CaNi2Ga (R-3m)

The starting structure is a calculated one from the Alexandria database (agm002203793).

How was it computed?
We optimised the atoms and lattice with plane-wave r2SCAN in our DFT code, keeping the symmetry. For comparison we relaxed it with PBEsol (our DFT code).

Computing times, on virtual CPUs of a shared AMD EPYC server
Method | k-points | One run
r2SCAN (our DFT code) | 11×11×11 | 57 s on 1 CPU
PBEsol (our DFT code) | 11×11×11 | 39 s on 1 CPU
MS-PBEl (VASP) | 11×11×11 | not given
r2SCAN+SOC (our DFT code) | 11×11×11 | 68 s on 2 CPUs
HSE06 (our DFT code) | 9×9×9 | 40 s on 6 CPUs
HISS (our DFT code) | 9×9×9 | 46 s on 6 CPUs
PBEsol+DMFT (w2dynamics) | 12×12×12 | not given
One run is the wall time to compute the 4-atom cell from scratch, at fixed geometry with those k-points, plus any analysis of its bands, orbitals and charges, which differs between methods. DMFT's k-points and times are for primitive cells, which can have fewer atoms, and one run covers its bands and all the iterations of its loop.

The properties listed below are for a state with no moment on Ni. The plasma energy is the unscreened one, from the bands' slopes on the Fermi surface, which was sampled on a fine grid of its own, and not on the k-mesh. It is not the plasmon's energy, which is shifted by transitions between bands. Among metals that have been measured, Drude fits to optical data mostly come within 10% of such values for simple and noble metals. They are up to about 40% lower for transition metals and their compounds, and lower still for strongly correlated ones. The mean over directions is a root mean square, and can be far from the value in any one direction: here the values in the basal plane and along c differ by a factor of up to 2.3. The resistivity is only the part that phonons cause in a perfect, ordered crystal, by the Boltzmann equation with harmonic phonons and no thermal expansion. In tests, half of 74 compounds measured 1.1 to 2 times r2SCAN's value, or 1.2 to 2.1 times PBEsol's, in part from their defects. A quarter measured more, carbides often several times as much, and a few about a third less than was computed. The mean over directions is the inverse of the mean conductivity, and is near a polycrystal's value.

Where are the atoms?
data_CaNi2Ga
_symmetry_space_group_name_H-M 'R-3m'
_symmetry_Int_Tables_number 166
_cell_length_a 4.1
_cell_length_b 4.1
_cell_length_c 14.702
_cell_angle_alpha 90
_cell_angle_beta 90
_cell_angle_gamma 120
loop_
_atom_site_label
_atom_site_fract_x
_atom_site_fract_y
_atom_site_fract_z
Ca1 0 0 0
Ni1 0 0 0.1875
Ga1 0 0 0.5

What does the calculation predict?
Method | Formation energy (eV/atom) | Volume per atom (Å³) | Resistivity from phonons at 300 K (mean over directions), in μΩ cm | Drude plasma energy (mean over directions), in eV
r2SCAN | −0.375 | 17.84 | 13.2 | 5.44
PBEsol | −0.378 | 17.49 | 11.6 | 5.49

It has no band gap in r2SCAN. It has none in HSE06 or HISS either. Dynamical mean-field theory (PBEsol+DMFT in w2dynamics; U = 8.5 eV and J = 0.93 eV on Ni d) describes the paramagnet at 600 K. Such results depend on U and J. The paramagnet is a Fermi liquid. It has a mass enhancement of 1.3 and no large unscreened d moment.

What is known of its stability?
At 0 K, r2SCAN finds no imaginary vibration in a supercell of 256 atoms.